Relaxed structures from a DFT study of Au on Ga's site in Ga2O3 (R-3c)

They can include metastable forms and reference structures, such as a clean host or a free molecule. Learned potentials proposed many of the starting structures, and made any amorphous part.

A periodic cell (AuGa31O48, net moment 2 μB), relaxed in HSE06:
80
Lattice="-4.9855 -8.6352 0 -9.971 0 0 -4.9855 -2.8784 -8.9624" pbc="T T T"
Ga -14.955 -8.637 -8.666
Ga -9.98 -8.607 -8.687
Ga -12.428 -4.323 -8.687
Ga -7.496 -4.343 -8.687
O -8.901 -9.949 -7.885
O -9.208 -7.052 -7.85
O -11.471 -5.771 -7.852
O -14.13 -4.589 -7.883
O -9.226 -4.448 -7.851
O -6.872 -2.737 -7.885
O -14.006 -10.065 -7.839
O -11.701 -8.768 -7.837
O -16.666 -8.74 -7.839
O -14.19 -7.099 -7.84
O -6.493 -5.754 -7.84
O -11.71 -2.749 -7.839
Ga -12.456 -7.198 -7.023
Ga -7.479 -7.191 -7.023
Ga -9.971 -2.884 -7.023
Au -4.982 -2.88 -7.017
Ga -12.504 -10.063 -6.435
Ga -17.414 -10.045 -6.436
Ga -14.944 -5.803 -6.435
Ga -9.969 -5.758 -6.436
O -15.699 -10.205 -5.598
O -13.226 -8.5 -5.596
O -8.234 -8.503 -5.598
O -15.938 -7.209 -5.596
O -10.949 -7.192 -5.604
O -13.212 -5.891 -5.597
O -8.236 -5.892 -5.605
O -10.722 -4.194 -5.605
O -8.461 -2.884 -5.597
O -10.799 -10.164 -5.52
O -5.738 -4.276 -5.522
O -13.371 -2.836 -5.522
Ga -14.954 -8.638 -4.769
Ga -9.964 -8.61 -4.767
Ga -12.442 -4.335 -4.768
Ga -7.501 -4.328 -4.768
Ga -12.465 -7.198 -4.187
Ga -7.473 -7.199 -4.188
Ga -9.968 -2.876 -4.188
Ga -4.983 -2.878 -4.155
O -6.493 -8.635 -3.361
O -14.198 -7.327 -3.359
O -9.215 -7.319 -3.369
O -11.7 -5.627 -3.367
O -8.991 -4.324 -3.369
O -3.994 -4.315 -3.359
O -6.72 -3.019 -3.358
O -9.215 -1.307 -3.36
O -4.234 -1.303 -3.357
O -11.49 -8.625 -3.343
O -6.726 -5.64 -3.343
O -11.69 -3.005 -3.344
Ga -9.969 -5.758 -2.538
Ga -4.975 -5.759 -2.547
Ga -7.482 -1.448 -2.547
Ga -2.493 -1.432 -2.547
Ga -14.954 -8.637 -1.936
Ga -9.98 -8.636 -1.948
Ga -12.455 -4.31 -1.949
Ga -7.472 -4.329 -1.948
O -8.249 -8.769 -1.154
O -13.435 -5.743 -1.153
O -8.224 -2.765 -1.154
O -13.221 -8.771 -1.111
O -10.731 -7.067 -1.125
O -5.737 -7.072 -1.112
O -8.457 -5.765 -1.124
O -5.733 -4.45 -1.124
O -10.718 -4.448 -1.126
O -3.25 -2.748 -1.123
O -10.95 -1.437 -1.112
O -5.966 -1.446 -1.124
Ga -12.464 -7.182 -0.314
Ga -7.489 -7.208 -0.313
Ga -9.956 -2.887 -0.314
Ga -4.984 -2.88 -0.296

A periodic cell (AuGa31O48, charge -1, net moment 1 μB), relaxed in HSE06:
80
Lattice="-4.9855 -8.6352 0 -9.971 0 0 -4.9855 -2.8784 -8.9624" pbc="T T T"
Ga -14.974 -8.618 -8.659
Ga -9.986 -8.612 -8.686
Ga -12.404 -4.324 -8.692
Ga -7.514 -4.341 -8.679
O -8.86 -9.92 -7.901
O -11.467 -5.785 -7.851
O -14.072 -4.646 -7.9
O -7.074 -2.713 -7.89
O -14.069 -10.022 -7.822
O -11.703 -8.761 -7.84
O -16.669 -8.733 -7.832
O -14.19 -7.103 -7.83
O -9.205 -7.056 -7.849
O -6.493 -5.75 -7.841
O -9.253 -4.456 -7.845
O -11.709 -2.754 -7.829
Au -4.986 -2.897 -7.205
Ga -12.46 -7.205 -7.019
Ga -7.471 -7.196 -7.02
Ga -9.969 -2.866 -7.016
Ga -17.451 -10.088 -6.403
Ga -12.478 -10.08 -6.432
Ga -14.938 -5.779 -6.43
Ga -9.968 -5.755 -6.432
O -15.705 -10.205 -5.58
O -13.22 -8.509 -5.589
O -8.231 -8.497 -5.596
O -15.93 -7.203 -5.591
O -10.947 -7.189 -5.601
O -13.205 -5.896 -5.587
O -8.23 -5.887 -5.608
O -10.714 -4.199 -5.592
O -8.472 -2.88 -5.578
O -10.783 -10.15 -5.535
O -5.739 -4.27 -5.55
O -13.284 -2.811 -5.38
Ga -14.954 -8.641 -4.774
Ga -9.969 -8.622 -4.776
Ga -7.477 -4.322 -4.779
Ga -12.431 -4.332 -4.749
Ga -4.953 -2.874 -4.269
Ga -12.467 -7.198 -4.186
Ga -7.474 -7.202 -4.189
Ga -9.962 -2.876 -4.179
O -6.492 -8.636 -3.358
O -14.198 -7.327 -3.353
O -9.218 -7.31 -3.381
O -11.694 -5.63 -3.363
O -8.985 -4.332 -3.371
O -6.698 -3.022 -3.378
O -9.211 -1.304 -3.351
O -4.25 -1.297 -3.352
O -11.502 -8.622 -3.335
O -6.718 -5.649 -3.341
O -3.995 -4.315 -3.349
O -11.646 -3.004 -3.272
Ga -7.473 -1.465 -2.559
Ga -2.508 -1.431 -2.554
Ga -9.964 -5.759 -2.535
Ga -4.966 -5.75 -2.548
Ga -9.99 -8.64 -1.967
Ga -7.465 -4.337 -1.967
Ga -14.953 -8.634 -1.925
Ga -12.454 -4.304 -1.946
O -8.268 -8.77 -1.186
O -13.43 -5.74 -1.159
O -8.219 -2.779 -1.18
O -13.216 -8.77 -1.106
O -10.735 -7.069 -1.135
O -5.746 -7.076 -1.1
O -8.458 -5.764 -1.13
O -5.735 -4.453 -1.124
O -10.716 -4.45 -1.114
O -3.255 -2.748 -1.112
O -5.967 -1.453 -1.123
O -10.948 -1.423 -1.086
Ga -12.455 -7.177 -0.308
Ga -7.523 -7.216 -0.307
Ga -9.944 -2.883 -0.316
Ga -4.985 -2.889 -0.296

A periodic cell (AuGa31O48, charge -2), relaxed in HSE06:
80
Lattice="-4.9855 -8.6352 0 -9.971 0 0 -4.9855 -2.8784 -8.9624" pbc="T T T"
Ga -14.947 -8.635 -8.653
Ga -9.981 -8.59 -8.664
Ga -7.501 -4.359 -8.665
Ga -12.407 -4.325 -8.662
O -8.777 -9.765 -7.861
O -14.026 -4.773 -7.86
O -7.084 -2.731 -7.861
O -14.049 -10.04 -7.819
O -11.697 -8.762 -7.829
O -16.61 -8.711 -7.817
O -14.181 -7.154 -7.818
O -9.187 -7.029 -7.834
O -11.453 -5.793 -7.836
O -6.49 -5.759 -7.829
O -9.247 -4.448 -7.835
O -11.698 -2.75 -7.828
Au -4.979 -2.871 -7.697
Ga -12.474 -7.208 -7.002
Ga -7.45 -7.209 -7.003
Ga -9.961 -2.858 -7.002
Ga -17.486 -10.103 -6.396
Ga -12.408 -10.104 -6.397
Ga -9.962 -5.758 -6.423
Ga -14.947 -5.703 -6.398
O -15.719 -10.203 -5.571
O -13.208 -8.526 -5.571
O -8.212 -8.489 -5.563
O -15.916 -7.186 -5.571
O -10.939 -7.19 -5.587
O -13.201 -5.912 -5.564
O -8.234 -5.89 -5.588
O -10.716 -4.199 -5.588
O -8.475 -2.878 -5.562
O -10.791 -10.122 -5.465
O -5.77 -4.296 -5.465
O -13.326 -2.859 -5.463
Ga -14.948 -8.637 -4.77
Ga -9.964 -8.623 -4.756
Ga -12.443 -4.326 -4.757
Ga -7.481 -4.328 -4.755
Ga -4.977 -2.88 -4.378
Ga -12.463 -7.199 -4.173
Ga -7.464 -7.203 -4.174
Ga -9.959 -2.871 -4.173
O -9.212 -7.31 -3.361
O -11.683 -5.629 -3.361
O -8.991 -4.332 -3.362
O -3.987 -4.305 -3.353
O -6.703 -3.022 -3.351
O -4.238 -1.309 -3.351
O -11.5 -8.605 -3.297
O -6.483 -8.638 -3.342
O -14.195 -7.329 -3.341
O -6.729 -5.664 -3.296
O -11.657 -3.002 -3.295
O -9.208 -1.303 -3.34
Ga -4.957 -5.74 -2.55
Ga -2.509 -1.432 -2.55
Ga -9.962 -5.758 -2.522
Ga -7.464 -1.467 -2.549
Ga -9.982 -8.646 -1.958
Ga -12.452 -4.299 -1.958
Ga -7.453 -4.332 -1.958
Ga -14.948 -8.637 -1.895
O -8.258 -8.769 -1.173
O -13.421 -5.731 -1.173
O -8.211 -2.78 -1.174
O -13.198 -8.761 -1.099
O -10.724 -7.068 -1.122
O -5.748 -7.062 -1.101
O -8.45 -5.764 -1.121
O -10.713 -4.447 -1.122
O -5.724 -4.447 -1.105
O -3.249 -2.748 -1.104
O -10.945 -1.456 -1.099
O -5.959 -1.45 -1.103
Ga -7.52 -7.214 -0.282
Ga -12.443 -7.147 -0.282
Ga -9.923 -2.915 -0.28
Ga -4.978 -2.88 -0.284

A periodic cell (AuGa31O48, charge +2), relaxed in DD-RSH-CAM:
80
Lattice="-4.9855 -8.6352 0 -9.971 0 0 -4.9855 -2.8784 -8.9624" pbc="T T T"
Ga -14.955 -8.635 -8.682
Ga -9.998 -8.613 -8.693
Ga -7.481 -4.354 -8.694
Ga -12.428 -4.304 -8.693
O -13.967 -10.087 -7.857
O -16.705 -8.76 -7.858
O -14.191 -7.053 -7.859
O -11.48 -5.748 -7.852
O -9.023 -10.071 -7.813
O -11.72 -8.775 -7.849
O -9.223 -7.068 -7.85
O -6.477 -5.763 -7.849
O -9.204 -4.451 -7.85
O -14.178 -4.42 -7.811
O -6.705 -2.779 -7.815
O -11.711 -2.728 -7.847
Ga -12.441 -7.186 -7.025
Ga -7.495 -7.183 -7.025
Ga -9.971 -2.901 -7.024
Au -4.984 -2.879 -6.855
Ga -17.368 -10.014 -6.452
Ga -12.553 -10.035 -6.451
Ga -14.943 -5.856 -6.451
Ga -9.969 -5.757 -6.436
O -15.689 -10.203 -5.605
O -10.765 -10.214 -5.605
O -13.234 -8.49 -5.604
O -8.233 -8.511 -5.609
O -15.943 -7.216 -5.603
O -10.948 -7.198 -5.61
O -13.221 -5.888 -5.609
O -8.23 -5.885 -5.611
O -10.731 -4.191 -5.611
O -5.711 -4.216 -5.602
O -8.455 -2.877 -5.609
O -13.437 -2.838 -5.599
Ga -9.938 -8.583 -4.753
Ga -12.431 -4.373 -4.752
Ga -7.538 -4.317 -4.753
Ga -14.955 -8.636 -4.748
Ga -12.464 -7.214 -4.194
Ga -7.46 -7.189 -4.193
Ga -9.983 -2.867 -4.194
Ga -4.982 -2.879 -3.966
O -11.465 -8.653 -3.391
O -6.493 -8.63 -3.357
O -14.194 -7.329 -3.356
O -9.197 -7.324 -3.362
O -11.714 -5.64 -3.36
O -6.715 -5.604 -3.39
O -8.996 -4.304 -3.362
O -3.999 -4.338 -3.354
O -11.726 -3.012 -3.389
O -6.737 -3.002 -3.354
O -9.219 -1.308 -3.356
O -4.212 -1.297 -3.354
Ga -9.969 -5.757 -2.55
Ga -4.996 -5.782 -2.534
Ga -7.491 -1.418 -2.535
Ga -2.463 -1.437 -2.535
Ga -14.955 -8.636 -1.939
Ga -9.953 -8.635 -1.933
Ga -12.47 -4.334 -1.932
Ga -7.486 -4.304 -1.933
O -13.213 -8.761 -1.118
O -8.215 -8.767 -1.105
O -10.71 -7.07 -1.132
O -5.749 -7.068 -1.119
O -13.453 -5.773 -1.103
O -8.466 -5.743 -1.132
O -10.734 -4.465 -1.133
O -5.742 -4.445 -1.133
O -3.251 -2.757 -1.132
O -8.242 -2.733 -1.106
O -10.947 -1.448 -1.118
O -5.959 -1.439 -1.132
Ga -12.432 -7.2 -0.338
Ga -7.489 -7.169 -0.339
Ga -9.988 -2.905 -0.339
Ga -4.985 -2.879 -0.286

A periodic cell (AuGa31O48, charge +1, net moment 1 μB), relaxed in DD-RSH-CAM:
80
Lattice="-4.9855 -8.6352 0 -9.971 0 0 -4.9855 -2.8784 -8.9624" pbc="T T T"
Ga -14.97 -8.627 -8.678
Ga -10 -8.62 -8.693
Ga -12.425 -4.31 -8.699
Ga -7.508 -4.344 -8.694
O -11.719 -8.765 -7.85
O -14.192 -7.054 -7.854
O -11.484 -5.756 -7.852
O -14.163 -4.454 -7.851
O -6.893 -2.733 -7.889
O -14.024 -10.059 -7.848
O -8.987 -10.058 -7.845
O -16.706 -8.762 -7.844
O -9.222 -7.071 -7.849
O -6.487 -5.755 -7.849
O -9.233 -4.455 -7.85
O -11.72 -2.741 -7.829
Ga -12.446 -7.192 -7.024
Ga -7.49 -7.188 -7.026
Ga -9.975 -2.891 -7.018
Au -4.974 -2.887 -6.905
Ga -12.537 -10.055 -6.474
Ga -14.939 -5.84 -6.45
Ga -17.387 -10.048 -6.413
Ga -9.965 -5.756 -6.437
O -15.683 -10.205 -5.59
O -10.746 -10.206 -5.63
O -13.224 -8.5 -5.608
O -8.231 -8.507 -5.609
O -15.935 -7.214 -5.604
O -10.945 -7.197 -5.61
O -13.213 -5.888 -5.605
O -8.222 -5.883 -5.613
O -10.712 -4.197 -5.597
O -5.706 -4.22 -5.62
O -8.454 -2.877 -5.601
O -13.332 -2.825 -5.446
Ga -14.946 -8.637 -4.755
Ga -9.945 -8.6 -4.768
Ga -7.507 -4.313 -4.764
Ga -12.418 -4.357 -4.742
Ga -12.46 -7.208 -4.196
Ga -7.465 -7.191 -4.195
Ga -9.969 -2.872 -4.183
Ga -4.941 -2.881 -4.064
O -11.472 -8.652 -3.391
O -6.49 -8.632 -3.364
O -14.19 -7.328 -3.359
O -9.205 -7.315 -3.376
O -11.703 -5.639 -3.36
O -6.708 -5.614 -3.387
O -8.982 -4.312 -3.36
O -6.705 -3.008 -3.376
O -9.208 -1.308 -3.355
O -4.227 -1.293 -3.358
O -3.994 -4.339 -3.341
O -11.685 -3.014 -3.325
Ga -9.964 -5.759 -2.542
Ga -4.985 -5.775 -2.532
Ga -7.479 -1.439 -2.543
Ga -2.477 -1.432 -2.538
Ga -9.973 -8.635 -1.955
Ga -14.951 -8.637 -1.941
Ga -12.463 -4.326 -1.931
Ga -7.481 -4.32 -1.946
O -8.248 -8.774 -1.155
O -13.212 -8.764 -1.119
O -10.728 -7.073 -1.136
O -5.747 -7.071 -1.123
O -13.447 -5.766 -1.109
O -8.463 -5.759 -1.132
O -10.727 -4.462 -1.117
O -5.746 -4.449 -1.131
O -3.257 -2.756 -1.123
O -8.237 -2.748 -1.128
O -10.951 -1.432 -1.109
O -5.967 -1.445 -1.134
Ga -12.447 -7.2 -0.313
Ga -7.502 -7.205 -0.33
Ga -9.982 -2.885 -0.329
Ga -4.991 -2.885 -0.291

A periodic cell (AuGa31O48, net moment 2 μB), relaxed in DD-RSH-CAM:
80
Lattice="-4.9855 -8.6352 0 -9.971 0 0 -4.9855 -2.8784 -8.9624" pbc="T T T"
Ga -14.954 -8.636 -8.67
Ga -9.981 -8.603 -8.694
Ga -12.427 -4.324 -8.694
Ga -7.498 -4.346 -8.694
O -8.897 -9.943 -7.893
O -11.47 -5.769 -7.85
O -14.127 -4.593 -7.891
O -6.88 -2.736 -7.893
O -14.006 -10.067 -7.838
O -11.701 -8.767 -7.838
O -16.666 -8.738 -7.838
O -14.189 -7.099 -7.838
O -9.208 -7.051 -7.849
O -6.493 -5.754 -7.841
O -9.226 -4.449 -7.848
O -11.71 -2.748 -7.84
Ga -12.454 -7.199 -7.018
Ga -7.478 -7.189 -7.018
Ga -9.974 -2.884 -7.018
Au -4.983 -2.88 -7.003
Ga -12.505 -10.061 -6.439
Ga -17.412 -10.045 -6.44
Ga -14.945 -5.805 -6.439
Ga -9.969 -5.759 -6.437
O -15.699 -10.203 -5.596
O -13.228 -8.501 -5.595
O -8.233 -8.504 -5.598
O -15.937 -7.209 -5.594
O -10.949 -7.192 -5.602
O -13.212 -5.892 -5.598
O -8.236 -5.891 -5.604
O -10.723 -4.195 -5.604
O -8.462 -2.883 -5.597
O -10.798 -10.161 -5.522
O -5.742 -4.277 -5.524
O -13.367 -2.839 -5.523
Ga -14.954 -8.637 -4.762
Ga -9.963 -8.61 -4.761
Ga -12.441 -4.337 -4.761
Ga -7.501 -4.328 -4.761
Ga -12.465 -7.199 -4.19
Ga -7.473 -7.198 -4.191
Ga -9.969 -2.876 -4.191
Ga -4.983 -2.878 -4.155
O -6.494 -8.635 -3.36
O -14.197 -7.325 -3.358
O -9.214 -7.318 -3.369
O -11.7 -5.628 -3.369
O -8.992 -4.323 -3.37
O -3.995 -4.314 -3.359
O -6.719 -3.016 -3.357
O -9.214 -1.308 -3.359
O -4.234 -1.305 -3.357
O -11.49 -8.627 -3.343
O -6.723 -5.639 -3.344
O -11.692 -3.003 -3.343
Ga -9.969 -5.757 -2.535
Ga -4.974 -5.759 -2.541
Ga -7.482 -1.448 -2.541
Ga -2.493 -1.431 -2.541
Ga -9.981 -8.636 -1.953
Ga -12.454 -4.31 -1.953
Ga -7.472 -4.33 -1.953
Ga -14.954 -8.637 -1.939
O -8.251 -8.768 -1.154
O -13.433 -5.742 -1.153
O -8.223 -2.769 -1.155
O -13.221 -8.77 -1.112
O -10.729 -7.067 -1.126
O -5.737 -7.072 -1.113
O -8.458 -5.764 -1.125
O -10.719 -4.449 -1.127
O -5.734 -4.448 -1.124
O -3.251 -2.75 -1.124
O -10.95 -1.438 -1.112
O -5.964 -1.446 -1.123
Ga -12.461 -7.182 -0.313
Ga -7.49 -7.206 -0.313
Ga -9.955 -2.889 -0.313
Ga -4.983 -2.881 -0.292

A periodic cell (AuGa31O48, charge -1, net moment 1 μB), relaxed in DD-RSH-CAM:
80
Lattice="-4.9855 -8.6352 0 -9.971 0 0 -4.9855 -2.8784 -8.9624" pbc="T T T"
Ga -14.974 -8.618 -8.661
Ga -9.984 -8.612 -8.69
Ga -12.406 -4.326 -8.696
Ga -7.517 -4.338 -8.684
O -8.858 -9.921 -7.904
O -11.467 -5.784 -7.851
O -14.077 -4.644 -7.907
O -7.075 -2.711 -7.899
O -14.071 -10.022 -7.823
O -11.703 -8.761 -7.84
O -16.669 -8.73 -7.832
O -14.19 -7.103 -7.83
O -9.206 -7.056 -7.849
O -6.494 -5.748 -7.841
O -9.254 -4.457 -7.845
O -11.709 -2.755 -7.828
Au -4.98 -2.897 -7.186
Ga -12.46 -7.205 -7.015
Ga -7.472 -7.195 -7.017
Ga -9.97 -2.866 -7.013
Ga -17.448 -10.086 -6.405
Ga -12.478 -10.082 -6.439
Ga -14.938 -5.78 -6.435
Ga -9.968 -5.755 -6.437
O -15.702 -10.205 -5.58
O -13.22 -8.51 -5.59
O -8.231 -8.497 -5.596
O -15.931 -7.204 -5.591
O -10.948 -7.189 -5.601
O -13.205 -5.897 -5.588
O -8.23 -5.888 -5.607
O -10.714 -4.199 -5.591
O -8.472 -2.881 -5.579
O -10.782 -10.15 -5.534
O -5.739 -4.273 -5.544
O -13.282 -2.813 -5.378
Ga -14.953 -8.64 -4.77
Ga -9.97 -8.622 -4.773
Ga -7.476 -4.323 -4.773
Ga -12.43 -4.332 -4.744
Ga -4.952 -2.874 -4.268
Ga -12.467 -7.198 -4.191
Ga -7.475 -7.201 -4.193
Ga -9.961 -2.877 -4.183
O -6.492 -8.636 -3.36
O -14.198 -7.326 -3.354
O -9.22 -7.31 -3.381
O -11.693 -5.629 -3.364
O -8.984 -4.333 -3.371
O -6.701 -3.022 -3.378
O -9.21 -1.304 -3.353
O -4.249 -1.294 -3.354
O -11.502 -8.623 -3.336
O -6.718 -5.65 -3.339
O -3.991 -4.316 -3.348
O -11.648 -3.003 -3.273
Ga -7.474 -1.466 -2.554
Ga -9.964 -5.759 -2.53
Ga -4.964 -5.75 -2.543
Ga -2.508 -1.429 -2.549
Ga -9.992 -8.641 -1.972
Ga -7.465 -4.338 -1.971
Ga -14.953 -8.635 -1.932
Ga -12.453 -4.302 -1.95
O -8.272 -8.77 -1.189
O -13.429 -5.738 -1.159
O -8.218 -2.78 -1.181
O -13.218 -8.77 -1.106
O -10.737 -7.069 -1.135
O -5.743 -7.077 -1.1
O -8.459 -5.766 -1.129
O -10.715 -4.45 -1.113
O -5.734 -4.454 -1.123
O -3.255 -2.746 -1.111
O -5.97 -1.454 -1.121
O -10.948 -1.421 -1.086
Ga -12.456 -7.176 -0.302
Ga -7.524 -7.217 -0.304
Ga -9.944 -2.882 -0.312
Ga -4.986 -2.889 -0.291

A periodic cell (AuGa31O48, charge -2), relaxed in DD-RSH-CAM:
80
Lattice="-4.9855 -8.6352 0 -9.971 0 0 -4.9855 -2.8784 -8.9624" pbc="T T T"
Ga -14.947 -8.635 -8.655
Ga -9.975 -8.588 -8.668
Ga -7.505 -4.355 -8.668
Ga -12.408 -4.331 -8.667
O -8.77 -9.759 -7.872
O -14.024 -4.784 -7.871
O -7.092 -2.726 -7.872
O -14.055 -10.041 -7.823
O -11.694 -8.763 -7.828
O -16.609 -8.705 -7.821
O -14.177 -7.159 -7.822
O -9.187 -7.027 -7.835
O -11.451 -5.794 -7.836
O -6.491 -5.756 -7.829
O -9.248 -4.448 -7.835
O -11.7 -2.752 -7.828
Au -4.979 -2.873 -7.665
Ga -12.473 -7.21 -7
Ga -7.449 -7.207 -7
Ga -9.963 -2.857 -7
Ga -17.488 -10.101 -6.402
Ga -12.41 -10.106 -6.403
Ga -9.962 -5.759 -6.428
Ga -14.944 -5.704 -6.404
O -15.718 -10.202 -5.573
O -13.209 -8.525 -5.574
O -8.214 -8.488 -5.565
O -15.917 -7.187 -5.572
O -10.938 -7.19 -5.586
O -13.198 -5.911 -5.566
O -8.234 -5.889 -5.588
O -10.716 -4.2 -5.588
O -8.475 -2.881 -5.564
O -10.799 -10.12 -5.452
O -5.768 -4.305 -5.452
O -13.32 -2.853 -5.451
Ga -14.948 -8.637 -4.77
Ga -12.442 -4.324 -4.75
Ga -9.965 -8.623 -4.749
Ga -7.48 -4.329 -4.749
Ga -4.978 -2.88 -4.378
Ga -12.463 -7.198 -4.18
Ga -7.465 -7.204 -4.181
Ga -9.959 -2.872 -4.18
O -9.214 -7.309 -3.362
O -11.682 -5.628 -3.362
O -8.991 -4.333 -3.363
O -3.983 -4.308 -3.352
O -4.237 -1.303 -3.35
O -11.503 -8.605 -3.294
O -6.484 -8.638 -3.345
O -14.195 -7.328 -3.344
O -6.727 -5.668 -3.293
O -11.656 -2.998 -3.292
O -6.709 -3.024 -3.35
O -9.208 -1.304 -3.344
Ga -9.962 -5.757 -2.518
Ga -4.954 -5.741 -2.543
Ga -7.467 -1.469 -2.542
Ga -2.51 -1.428 -2.543
Ga -9.985 -8.646 -1.963
Ga -12.45 -4.296 -1.963
Ga -7.452 -4.336 -1.963
Ga -14.948 -8.637 -1.91
O -8.263 -8.768 -1.176
O -13.417 -5.726 -1.177
O -8.209 -2.785 -1.178
O -13.207 -8.763 -1.093
O -10.726 -7.066 -1.123
O -5.74 -7.069 -1.095
O -8.45 -5.767 -1.122
O -10.71 -4.446 -1.123
O -5.722 -4.449 -1.103
O -3.248 -2.745 -1.102
O -5.962 -1.452 -1.101
O -10.942 -1.447 -1.093
Ga -7.521 -7.216 -0.279
Ga -12.444 -7.145 -0.279
Ga -9.921 -2.914 -0.278
Ga -4.977 -2.88 -0.278

A periodic cell (AuGa31O48, charge +1, net moment 1 μB), relaxed in HSE06:
80
Lattice="-4.9855 -8.6352 0 -9.971 0 0 -4.9855 -2.8784 -8.9624" pbc="T T T"
Ga -14.957 -8.65 -8.675
Ga -9.995 -8.608 -8.694
Ga -7.477 -4.351 -8.689
Ga -12.425 -4.329 -8.689
O -8.997 -10.033 -7.851
O -16.705 -8.757 -7.855
O -9.217 -7.066 -7.852
O -6.491 -5.768 -7.851
O -14.126 -4.606 -7.888
O -13.973 -10.084 -7.843
O -11.706 -8.775 -7.829
O -14.189 -7.116 -7.849
O -11.466 -5.769 -7.85
O -9.206 -4.45 -7.848
O -6.751 -2.756 -7.848
O -11.713 -2.74 -7.848
Ga -12.451 -7.193 -7.021
Ga -7.492 -7.182 -7.028
Ga -9.971 -2.892 -7.031
Au -4.988 -2.867 -6.938
Ga -14.937 -5.833 -6.469
Ga -17.384 -10.015 -6.447
Ga -12.517 -10.035 -6.411
Ga -9.974 -5.752 -6.432
O -15.696 -10.194 -5.605
O -13.235 -8.482 -5.589
O -8.239 -8.501 -5.604
O -15.942 -7.203 -5.607
O -10.954 -7.178 -5.596
O -13.223 -5.883 -5.6
O -8.235 -5.88 -5.61
O -10.739 -4.181 -5.614
O -5.726 -4.21 -5.622
O -8.46 -2.876 -5.609
O -13.432 -2.827 -5.612
O -10.831 -10.136 -5.444
Ga -14.96 -8.626 -4.759
Ga -12.455 -4.343 -4.768
Ga -7.518 -4.312 -4.773
Ga -9.96 -8.576 -4.748
Ga -12.47 -7.198 -4.178
Ga -7.47 -7.188 -4.192
Ga -9.981 -2.868 -4.191
Ga -5.004 -2.837 -4.053
O -6.498 -8.623 -3.358
O -14.203 -7.319 -3.353
O -9.205 -7.313 -3.36
O -11.716 -5.622 -3.36
O -6.713 -5.608 -3.391
O -9.002 -4.313 -3.377
O -4.014 -4.305 -3.377
O -11.724 -3 -3.387
O -6.739 -3.013 -3.356
O -9.223 -1.303 -3.363
O -11.488 -8.612 -3.323
O -4.213 -1.286 -3.34
Ga -4.986 -5.758 -2.547
Ga -9.972 -5.749 -2.547
Ga -7.493 -1.429 -2.541
Ga -2.475 -1.429 -2.536
Ga -14.958 -8.629 -1.934
Ga -9.964 -8.63 -1.926
Ga -12.46 -4.318 -1.942
Ga -7.477 -4.321 -1.949
O -8.222 -2.758 -1.155
O -13.226 -8.768 -1.108
O -8.227 -8.763 -1.11
O -10.718 -7.061 -1.118
O -5.749 -7.061 -1.12
O -13.443 -5.758 -1.128
O -8.454 -5.756 -1.137
O -10.724 -4.451 -1.133
O -5.736 -4.446 -1.133
O -3.248 -2.754 -1.131
O -10.947 -1.443 -1.124
O -5.956 -1.443 -1.123
Ga -12.454 -7.201 -0.331
Ga -7.485 -7.181 -0.316
Ga -9.952 -2.894 -0.335
Ga -4.978 -2.88 -0.295

A periodic cell (AuGa31O48, charge -1, atomic moments summing to 1 μB), relaxed in r2SCAN:
80
Lattice="-4.9855 -8.6352 0 -9.971 0 0 -4.9855 -2.8784 -8.9624" pbc="T T T"
Ga -14.934 -8.627 -8.664
Ga -9.975 -8.597 -8.679
Ga -7.515 -4.363 -8.692
Ga -12.436 -4.315 -8.687
O -8.787 -9.791 -7.877
O -11.481 -5.77 -7.851
O -14.129 -4.636 -7.895
O -9.25 -4.446 -7.853
O -6.975 -2.758 -7.888
O -14.015 -10.061 -7.829
O -11.706 -8.771 -7.841
O -16.6 -8.715 -7.82
O -14.188 -7.099 -7.831
O -9.205 -7.028 -7.848
O -6.503 -5.754 -7.832
O -11.709 -2.749 -7.839
Au -5.003 -2.867 -7.236
Ga -12.468 -7.201 -7.018
Ga -7.47 -7.207 -7.014
Ga -9.979 -2.877 -7.015
Ga -17.446 -10.059 -6.43
Ga -12.493 -10.081 -6.43
Ga -9.971 -5.759 -6.438
Ga -14.968 -5.745 -6.41
O -15.712 -10.206 -5.588
O -10.797 -10.168 -5.552
O -13.229 -8.509 -5.592
O -8.228 -8.494 -5.576
O -15.941 -7.199 -5.581
O -10.954 -7.198 -5.609
O -13.214 -5.897 -5.596
O -8.248 -5.895 -5.594
O -10.723 -4.197 -5.601
O -8.475 -2.886 -5.583
O -13.364 -2.851 -5.524
O -5.758 -4.356 -5.387
Ga -14.963 -8.634 -4.772
Ga -9.976 -8.633 -4.779
Ga -12.453 -4.327 -4.774
Ga -7.505 -4.338 -4.748
Ga -4.995 -2.905 -4.274
Ga -12.47 -7.195 -4.191
Ga -7.48 -7.205 -4.18
Ga -9.969 -2.875 -4.186
O -6.494 -8.64 -3.352
O -14.204 -7.329 -3.358
O -9.23 -7.321 -3.371
O -11.695 -5.628 -3.379
O -8.999 -4.328 -3.36
O -3.986 -4.304 -3.352
O -6.72 -3.019 -3.35
O -9.218 -1.306 -3.353
O -4.256 -1.32 -3.378
O -11.504 -8.625 -3.343
O -6.753 -5.678 -3.275
O -11.683 -3.001 -3.332
Ga -4.972 -5.748 -2.551
Ga -2.518 -1.432 -2.558
Ga -9.976 -5.763 -2.532
Ga -7.481 -1.459 -2.547
Ga -9.993 -8.636 -1.969
Ga -12.461 -4.3 -1.966
Ga -14.958 -8.64 -1.927
Ga -7.471 -4.332 -1.947
O -8.265 -8.767 -1.179
O -13.434 -5.729 -1.182
O -8.228 -2.769 -1.159
O -13.223 -8.759 -1.101
O -10.732 -7.065 -1.129
O -5.73 -7.079 -1.087
O -8.466 -5.766 -1.114
O -10.725 -4.444 -1.134
O -5.736 -4.447 -1.114
O -3.261 -2.742 -1.125
O -10.96 -1.442 -1.107
O -5.975 -1.441 -1.125
Ga -7.497 -7.218 -0.311
Ga -12.456 -7.15 -0.302
Ga -9.961 -2.898 -0.306
Ga -4.996 -2.874 -0.297
